Magnetic moments of TmNi8P5 (Pmmn)

The starting structure is that of EuCo8P5 (Pmmn), with Eu replaced by Tm, and Co replaced by Ni.

Method
VASP relaxed the atoms and the lattice in PBE, with PBE PAW potentials (P, Ni_pv, Tm_3), a 520 eV cutoff, Gaussian smearing of 0.1 eV and 8×3×3 k-points along the computed cell's own vectors. The spins are collinear and spin–orbit coupling is left out, so no moment has an orbital part. An atom's moment is the part within a sphere round it, so the atoms' moments needn't add up to the cell's.

Computing times, on virtual CPUs of a shared server
Method | k-points | Work | Runs | Total CPU time
PBE (VASP) | 8×3×3 | 1 cell of 28 atoms, relaxed | 4 | 3.9 h
A total includes any relaxation, mostly from another method's geometry, and further runs for band edges, spin states, other properties or references, whose cells and meshes can differ.

The 4f electrons of Tm are frozen in the core, as in Tm³⁺, so no computed moment includes theirs. By Hund's rules the free ion has 7 μB, from spin and orbit together, and a crystal's field can lower that. The PBE formation energy is against the pure elements, each relaxed by the same method, and has no fitted corrections. In a test on known compounds, such values lay typically 0.05 eV per atom from measured enthalpies, and over 0.18 in one case of ten. It doesn't show whether the crystal is stable against other compounds.

Results
Net spin moment of the 28-atom cell, without the 4f electrons of Tm: PBE gives 0.00 μB
Formation energy: PBE gives −0.632 eV/atom
Volume: PBE gives 12.41 Å³ per atom

In PBE the state given has no atom with a moment of 0.1 μB or more, and no gap or one of under 0.1 eV. Its spins started with sizes of 1.5 μB on Ni. The crystal was relaxed from a start with parallel spins. No antiparallel start was tried, and one might keep its moments. The relaxation kept the symmetry of the atoms and their starting spins. Any distortions of under 0.02 Å were then averaged out.

Structure
The crystal is orthorhombic, Pmmn (No. 59, origin choice 1), with a = 3.574 Å, b = 10.461 Å, c = 9.293 Å. These and the sites are of the conventional cell, and the computed one has 28 atoms.

Element | Site | Position | Spin moment in PBE, without the 4f electrons of Tm (μB)
P | 4e | 0, 0.3137, 0.6708 | 0.00
P | 4e | 0, 0.3877, 0.0567 | 0.00
P | 2a | 0, 0, 0.6112 | 0.00
Ni | 4e | 0, 0.1702, 0.4730 | 0.00
Ni | 2b | 1/2, 0, 0.4520 | 0.00
Ni | 4e | 0, 0.2441, 0.8910 | 0.00
Ni | 2a | 0, 0, 0.8467 | 0.00
Ni | 4e | 0, 0.3597, 0.2996 | 0.00
Tm | 2a | 0, 0, 0.1780 | 0.00